Relaxed structures: Sn4GeS4Se

One point defect at a time was put into Sn4GeS4Se: S vacancy (site 2 of 4); Sn vacancy (site 1 of 4); Ge interstitial. The perfect cell has 30 atoms. Its lattice was held, and the atoms relaxed.

A neutral S vacancy (site 2 of 4) in Sn4GeS4Se (Cm), 30-atom cell, relaxed in PBEsol:
29
Lattice="6.0485 -3.4921 0.0047 6.0471 3.4896 0.0023 -2.0064 1.1584 16.5583" pbc="T T T"
Ge 0.023 -0.013 0.011
Ge 3.936 0.025 0.132
Ge 7.993 0.069 0.135
S 3.902 -2.253 1.616
S 2.122 1.084 1.572
S 6.169 1.109 1.575
Sn 2.032 -1.173 3.213
Sn 6.028 -1.155 3.247
Sn 4.013 2.339 3.245
S 8.14 -0.191 4.928
S 4.234 0.027 4.926
S -0.186 0.107 5.128
Sn 3.962 -2.287 6.654
Sn 1.97 1.122 6.65
Sn 6.06 1.222 6.652
S 6.113 -1.244 8.245
S 4.133 2.31 8.243
Sn 0.154 -0.089 9.77
Sn 3.878 -0.037 9.873
Sn 8.018 0.15 9.876
S 6.037 1.047 11.518
S 2.11 1.23 11.516
S 4.004 -2.312 11.616
Sn 2.025 -1.169 13.202
Sn 6.007 -1.133 13.257
Sn 3.984 2.346 13.255
Se 4.056 -0.06 15.058
Se 0.002 -0.001 15.139
Se 8.127 0.007 15.061

A neutral Sn vacancy (site 1 of 4) in Sn4GeS4Se (Cm), 30-atom cell, relaxed in PBEsol:
29
Lattice="6.0485 -3.4921 0.0047 6.0471 3.4896 0.0023 -2.0064 1.1584 16.5583" pbc="T T T"
S 6.024 1.14 1.631
S 2.023 1.195 1.629
S 4.055 -2.341 1.703
Sn 2.053 -1.185 3.163
Sn 6.04 -1.184 3.168
Sn 4.044 2.343 3.166
S 0.013 -0.008 4.973
S 4.003 -0.015 4.959
S 8.061 0.03 4.961
Sn 3.997 -2.308 6.573
Sn 2.007 1.127 6.564
Sn 6.074 1.188 6.567
S 1.985 -1.146 8.116
S 6.063 -1.162 8.347
S 4.036 2.312 8.345
Sn -0.001 0 9.98
Sn 4.025 0.006 9.981
Sn 8.055 0.001 9.983
S 4.187 -2.417 11.632
S 5.913 1.09 11.588
S 2.011 1.316 11.585
Sn 6.055 -1.193 13.225
Sn 4.059 2.334 13.223
Se -0.034 0.02 15.117
Se 4.085 0.003 15.139
Se 8.087 -0.05 15.141
Ge -1.959 1.131 16.519
Ge 6.033 1.097 16.548
Ge 2.065 1.208 16.545

A neutral Ge interstitial in Sn4GeS4Se (Cm), 30-atom cell, relaxed in PBEsol (doubtful: the result may have an error that comes from the set-up or the analysis):
31
Lattice="6.0485 -3.4921 0.0047 6.0471 3.4896 0.0023 -2.0064 1.1584 16.5583" pbc="T T T"
Ge 6.594 -1.553 0.895
S 9.802 0.949 1.575
S 6.028 1.396 1.574
S 2.505 0.805 1.673
Sn 8.042 2.186 3.288
Sn 4.077 2.302 3.286
Sn 6.029 -1.229 3.592
S 4.077 -0.101 4.935
S 7.977 -0.134 5.049
S 0.007 0.028 5.044
Sn 2.024 1.083 6.643
Sn 6.032 1.107 6.638
Sn 10.055 1.09 6.64
S 6.047 -1.24 8.194
S 7.986 2.23 8.294
S 4.011 2.329 8.291
Sn 4 -0.058 9.87
Sn 8.033 -0.064 9.87
Sn 6.021 3.435 9.868
S 2.037 1.076 11.538
S 5.935 1.105 11.488
S 10.007 1.175 11.49
Sn 5.995 -1.209 13.13
Sn 3.998 2.264 13.101
Sn 8.035 2.273 13.103
Se 3.985 -0.049 14.672
Se 7.933 -0.111 15.038
Se -0.037 0.055 15.034
Ge 2.042 1.072 16.543
Ge 6.253 1.329 16.51
Ge 3.923 4.282 16.509
